Relaxed structures: CaCuO2

In CaCuO2, one Ca atom in 8 was replaced by Sr or Y. All runs used one cell of 32 atoms, in which the atoms and the lattice relaxed.

Sr substituting for Ca in CaCuO2 (P4/mmm), 1 in 8, relaxed in PBE (VASP):
{"group": "I4/mmm", "cell": {"a": 7.782, "c": 12.991}, "sites": [["Ca", "2a", 0, 0, 0], ["Ca", "4c", 0, 0.5, 0], ["Ca", "4d", 0, 0.5, 0.25], ["Ca", "4e", 0, 0, 0.247], ["Cu", "16m", 0.2494, 0.2494, 0.1277], ["O", "16n", 0, 0.2484, 0.1237], ["O", "16n", 0, 0.2548, 0.3705], ["Sr", "2b", 0, 0, 0.5]]}

Y substituting for Ca in CaCuO2 (P4/mmm), 1 in 8, relaxed in PBE (VASP):
{"group": "I4/mmm", "cell": {"a": 7.793, "c": 12.782}, "sites": [["Ca", "2b", 0, 0, 0.5], ["Ca", "4c", 0, 0.5, 0], ["Ca", "4d", 0, 0.5, 0.25], ["Ca", "4e", 0, 0, 0.2527], ["Cu", "16m", 0.2496, 0.2496, 0.3756], ["O", "16n", 0, 0.2429, 0.1192], ["O", "16n", 0, 0.252, 0.3729], ["Y", "2a", 0, 0, 0]]}
